Relaxed structures: MoSi2C3

In MoSi2C3, every Mo atom was replaced by V, Ta or W. Each began in the structure of MoSi2C3, and the atoms and the lattice relaxed within its symmetry.

TaSi2C3 (P3m1), relaxed in PBE (GPAW):
{"group": "P3m1", "cell": {"a": 3.179, "c": 16.151}, "sites": [["C", "1a", 0, 0, 0.3756], ["C", "1a", 0, 0, 0.8746], ["C", "1b", "1/3", "2/3", 0.0643], ["C", "1b", "1/3", "2/3", 0.6869], ["C", "1c", "2/3", "1/3", 0.2198], ["C", "1c", "2/3", "1/3", 0.5322], ["Si", "1a", 0, 0, 0.4948], ["Si", "1b", "1/3", "2/3", 0.1824], ["Si", "1c", "2/3", "1/3", 0.3386], ["Si", "1c", "2/3", "1/3", 0.6515], ["Ta", "1a", 0, 0, 0.0043], ["Ta", "1b", "1/3", "2/3", 0.8211]]}

WSi2C3 (P3m1), relaxed in PBE (GPAW):
{"group": "P3m1", "cell": {"a": 3.105, "c": 16.217}, "sites": [["C", "1a", 0, 0, 0.376], ["C", "1a", 0, 0, 0.8776], ["C", "1b", "1/3", "2/3", 0.0657], ["C", "1b", "1/3", "2/3", 0.6893], ["C", "1c", "2/3", "1/3", 0.22], ["C", "1c", "2/3", "1/3", 0.5327], ["Si", "1a", 0, 0, 0.4942], ["Si", "1b", "1/3", "2/3", 0.182], ["Si", "1c", "2/3", "1/3", 0.3379], ["Si", "1c", "2/3", "1/3", 0.6509], ["W", "1a", 0, 0, 0.0005], ["W", "1b", "1/3", "2/3", 0.8192]]}

VSi2C3 (P3m1), held on the lattice of MoSi2C3, relaxed in PBE (GPAW):
{"group": "P3m1", "cell": {"a": 3.113, "c": 16.095}, "sites": [["C", "1a", 0, 0, 0.3754], ["C", "1a", 0, 0, 0.8728], ["C", "1b", "1/3", "2/3", 0.0514], ["C", "1b", "1/3", "2/3", 0.6995], ["C", "1c", "2/3", "1/3", 0.2136], ["C", "1c", "2/3", "1/3", 0.538], ["Si", "1a", 0, 0, 0.4979], ["Si", "1b", "1/3", "2/3", 0.1733], ["Si", "1c", "2/3", "1/3", 0.3356], ["Si", "1c", "2/3", "1/3", 0.6607], ["V", "1a", 0, 0, 0.9986], ["V", "1b", "1/3", "2/3", 0.8294]]}
